Relaxed structures: Lu2TiO5

One point defect at a time was put into Lu2TiO5: O vacancy (next to 2 Lu and 2 Ti); O vacancy (next to 3 Lu and 1 Ti); Ti interstitial. The perfect cell has 32 atoms. Its lattice was held, and the atoms relaxed.

Lu2TiO5 (P21/m), relaxed in r2SCAN:
{"group": "P2_1/m", "cell": {"a": 4.0, "b": 10.311, "c": 5.737, "beta": 110.4}, "sites": [["Lu", "4f", 0.1428, 0.0691, 0.2857], ["O", "2e", 0.2734, 0.25, 0.5468], ["O", "4f", 0.0501, 0.6226, 0.1003], ["O", "4f", 0.292, 0.5904, 0.584], ["Ti", "2e", 0.1721, 0.75, 0.3445]]}

Lu2TiO5 (started in P21/m), relaxed in PBEsol (doubtful: it relaxed to a cell whose proportions differ from the given one's by over 8%):
{"group": "Cmcm", "cell": {"a": 3.987, "b": 10.725, "c": 10.265}, "sites": [["Lu", "8f", 0, 0.1428, 0.5687], ["O", "4c", 0, 0.273, 0.75], ["O", "8f", 0, 0.05, 0.1227], ["O", "8f", 0, 0.2918, 0.09], ["Ti", "4c", 0, 0.1729, 0.25]]}

A neutral O vacancy (next to 2 Lu and 2 Ti) in Lu2TiO5 (P21/m), 32-atom cell, relaxed in r2SCAN:
{"group": "Cm", "cell": {"a": 8.001, "b": 20.622, "c": 5.737, "beta": 110.4}, "sites": [["Lu", "4b", 0.3025, 0.0911, 0.716], ["Lu", "4b", 0.3028, 0.408, 0.7167], ["Lu", "4b", 0.4449, 0.3407, 0.285], ["Lu", "4b", 0.4457, 0.1593, 0.2847], ["O", "2a", 0.2401, 0, 0.4677], ["O", "4b", 0.0077, 0.25, 0.5476], ["O", "4b", 0.017, 0.0793, 0.5828], ["O", "4b", 0.0217, 0.421, 0.5827], ["O", "4b", 0.2275, 0.3288, 0.4157], ["O", "4b", 0.2278, 0.1703, 0.4164], ["O", "4b", 0.3542, 0.3138, 0.8998], ["O", "4b", 0.356, 0.1864, 0.9006], ["O", "4b", 0.3927, 0.0645, 0.0982], ["O", "4b", 0.3993, 0.4354, 0.0985], ["Ti", "2a", 0.4423, 0, 0.3402], ["Ti", "2a", 0.4724, 0.5, 0.3398], ["Ti", "4b", 0.3036, 0.2498, 0.6544]]}

A neutral O vacancy (next to 2 Lu and 2 Ti) in Lu2TiO5 (P21/m), 32-atom cell, relaxed in PBEsol (doubtful: it relaxed to a cell whose proportions differ from the given one's by over 8%):
{"group": "Cm", "cell": {"a": 7.974, "b": 20.529, "c": 5.721, "beta": 110.39}, "sites": [["Lu", "4b", 0.3025, 0.0914, 0.7163], ["Lu", "4b", 0.3026, 0.4082, 0.7161], ["Lu", "4b", 0.4448, 0.3409, 0.2849], ["Lu", "4b", 0.4457, 0.1591, 0.2849], ["O", "2a", 0.24, 0, 0.4678], ["O", "4b", 0.008, 0.25, 0.5472], ["O", "4b", 0.0171, 0.0793, 0.5824], ["O", "4b", 0.0213, 0.4209, 0.5823], ["O", "4b", 0.2276, 0.3291, 0.4161], ["O", "4b", 0.2278, 0.1702, 0.4169], ["O", "4b", 0.3546, 0.314, 0.9], ["O", "4b", 0.3562, 0.1865, 0.9014], ["O", "4b", 0.3926, 0.0644, 0.0981], ["O", "4b", 0.3988, 0.4356, 0.0983], ["Ti", "2a", 0.4415, 0, 0.3411], ["Ti", "2a", 0.4735, 0.5, 0.3405], ["Ti", "4b", 0.3036, 0.25, 0.6536]]}

A neutral O vacancy (next to 3 Lu and 1 Ti) in Lu2TiO5 (P21/m), 32-atom cell, relaxed in r2SCAN:
31
Lattice="-2.0002 5.3771 0 8.0009 0 0 -4.0005 0 -10.3108" pbc="T T T"
Lu -4.028 1.52 -9.629
Lu -0.033 1.523 -9.599
O -2.038 2.229 -9.353
O 1.973 2.227 -9.376
O -1.948 4.829 -9.033
O 2.026 4.833 -9.047
O -4.049 2.928 -7.739
O -0.045 2.929 -7.715
Ti -1.908 3.521 -7.723
Ti 2.096 3.507 -7.743
O -2.015 4.846 -6.415
O 2.006 4.81 -6.411
O 2.002 2.237 -6.049
O -2.028 2.255 -6.05
Lu -0.01 1.539 -5.856
Lu 3.992 1.492 -5.919
Lu -2.025 3.851 -4.441
Lu 2.028 3.853 -4.435
O -0.004 3.173 -4.204
O 0.058 0.545 -3.904
O 4.074 0.585 -3.93
Ti 0.151 1.873 -2.6
Ti 4.078 1.853 -2.561
O 1.997 2.436 -2.599
O 5.876 2.506 -2.63
O -0.003 0.537 -1.28
O 3.882 0.509 -1.234
O -0.026 3.127 -0.965
O 3.974 3.133 -0.893
Lu 1.979 3.842 -0.688
Lu 5.972 3.85 -0.723

A neutral O vacancy (next to 3 Lu and 1 Ti) in Lu2TiO5 (P21/m), 32-atom cell, relaxed in PBEsol (doubtful: it relaxed to a cell whose proportions differ from the given one's by over 8%):
31
Lattice="-1.9936 5.3625 0 7.9742 0 0 -3.9871 0 -10.2646" pbc="T T T"
Lu -4.016 1.515 -9.591
Lu -0.033 1.52 -9.553
O -2.032 2.225 -9.317
O 1.967 2.224 -9.338
O -1.938 4.818 -8.994
O 2.02 4.822 -9.005
O -4.029 2.916 -7.703
O -0.042 2.916 -7.681
Ti -1.91 3.504 -7.688
Ti 2.085 3.49 -7.707
O -2.019 4.835 -6.388
O 1.993 4.798 -6.381
O 1.997 2.232 -6.019
O -2.02 2.251 -6.019
Lu 3.98 1.488 -5.892
Lu -0.01 1.535 -5.827
Lu -2.018 3.842 -4.424
Lu 2.022 3.844 -4.42
O -0.002 3.166 -4.187
O 0.062 0.54 -3.888
O 4.072 0.581 -3.91
Ti 0.151 1.876 -2.592
O 2.003 2.426 -2.587
O 5.851 2.506 -2.62
Ti 4.061 1.846 -2.541
O -0.012 0.534 -1.275
O 3.865 0.507 -1.229
O -0.024 3.119 -0.962
O 3.961 3.122 -0.885
Lu 1.973 3.83 -0.681
Lu 5.952 3.841 -0.718

A neutral Ti interstitial in Lu2TiO5 (P21/m), 32-atom cell, spin-polarized, relaxed in r2SCAN:
33
Lattice="-2.0002 5.3771 0 8.0009 0 0 -4.0005 0 -10.3108" pbc="T T T"
Lu -4.011 1.521 -9.7
Lu 0.008 1.571 -9.632
O 2.007 2.214 -9.355
O -2.01 2.165 -9.32
O -2.351 4.882 -9.054
O 2.362 4.879 -9.049
O -4.002 2.921 -7.733
O 0.002 3.036 -7.733
Ti -2.019 3.378 -7.733
Ti 2.001 3.367 -7.733
Ti -3.997 4.94 -7.733
O -2.351 4.882 -6.413
O 2.362 4.879 -6.417
O -2.01 2.165 -6.146
O 2.007 2.214 -6.111
Lu 3.99 1.521 -5.766
Lu 0.008 1.571 -5.835
Lu -2.013 3.915 -4.423
Lu 2.014 3.887 -4.418
O -0.01 3.211 -4.334
O 4.012 3.16 -4.249
O 3.914 0.533 -3.883
O 0.087 0.579 -3.912
Ti -0.004 1.945 -2.605
Ti 3.996 1.945 -2.551
O 2.003 2.578 -2.57
O 6.004 2.578 -2.585
O -0.087 0.533 -1.272
O 4.088 0.579 -1.244
O 0.011 3.16 -0.907
O 3.99 3.211 -0.822
Lu 1.988 3.915 -0.732
Lu 6.014 3.887 -0.737

A neutral Ti interstitial in Lu2TiO5 (P21/m), 32-atom cell, spin-polarized, relaxed in PBEsol (doubtful: it relaxed to a cell whose proportions differ from the given one's by over 8%):
33
Lattice="-1.9936 5.3625 0 7.9742 0 0 -3.9871 0 -10.2646" pbc="T T T"
Lu -3.997 1.52 -9.649
Lu 0.01 1.56 -9.58
O -2.002 2.161 -9.289
O 2.002 2.213 -9.329
O -2.331 4.872 -9.013
O 2.337 4.872 -9.013
O -3.99 2.953 -7.698
O 0.004 3.026 -7.698
Ti -1.999 3.382 -7.698
Ti 1.995 3.372 -7.698
Ti -3.989 4.956 -7.698
O -2.331 4.872 -6.384
O 2.337 4.872 -6.384
O -2.002 2.161 -6.108
O 2.002 2.213 -6.068
Lu 0.01 1.56 -5.817
Lu 3.977 1.52 -5.748
Lu -2.004 3.896 -4.419
Lu 2.007 3.872 -4.406
O -0.009 3.188 -4.293
O 3.998 3.15 -4.219
O 3.901 0.538 -3.857
O 0.085 0.569 -3.888
Ti -0.013 1.933 -2.592
O 1.998 2.547 -2.557
O 5.985 2.547 -2.575
Ti 3.974 1.933 -2.54
O -0.086 0.538 -1.276
O 4.072 0.569 -1.244
O 0.011 3.15 -0.914
O 3.979 3.188 -0.839
Lu 1.983 3.896 -0.714
Lu 5.995 3.872 -0.727
